Relaxed structures: RuCoSi4

Hydrostatic pressure was applied to RuCoSi4. The atoms and the lattice relaxed at each pressure.

RuCoSi4 (R-3m), unstable to distortion according to a learned potential, relaxed in PBEsol (VASP):
{"group": "R-3m", "cell": {"a": 3.741, "c": 20.215}, "sites": [["Co", "3b", 0, 0, 0.5], ["Ru", "3a", 0, 0, 0], ["Si", "6c", 0, 0, 0.1254], ["Si", "6c", 0, 0, 0.3887]]}

RuCoSi4 (R-3m), at 1.5 GPa, relaxed in PBEsol (VASP):
{"group": "R-3m", "cell": {"a": 3.731, "c": 20.163}, "sites": [["Co", "3b", 0, 0, 0.5], ["Ru", "3a", 0, 0, 0], ["Si", "6c", 0, 0, 0.1255], ["Si", "6c", 0, 0, 0.3887]]}

RuCoSi4 (R-3m), at 3 GPa, relaxed in PBEsol (VASP):
{"group": "R-3m", "cell": {"a": 3.722, "c": 20.113}, "sites": [["Co", "3b", 0, 0, 0.5], ["Ru", "3a", 0, 0, 0], ["Si", "6c", 0, 0, 0.1255], ["Si", "6c", 0, 0, 0.3887]]}

RuCoSi4 (R-3m), at 4.5 GPa, relaxed in PBEsol (VASP):
{"group": "R-3m", "cell": {"a": 3.712, "c": 20.067}, "sites": [["Co", "3b", 0, 0, 0.5], ["Ru", "3a", 0, 0, 0], ["Si", "6c", 0, 0, 0.1255], ["Si", "6c", 0, 0, 0.3887]]}

RuCoSi4 (R-3m), at 6 GPa, relaxed in PBEsol (VASP):
{"group": "R-3m", "cell": {"a": 3.703, "c": 20.023}, "sites": [["Co", "3b", 0, 0, 0.5], ["Ru", "3a", 0, 0, 0], ["Si", "6c", 0, 0, 0.1255], ["Si", "6c", 0, 0, 0.3887]]}
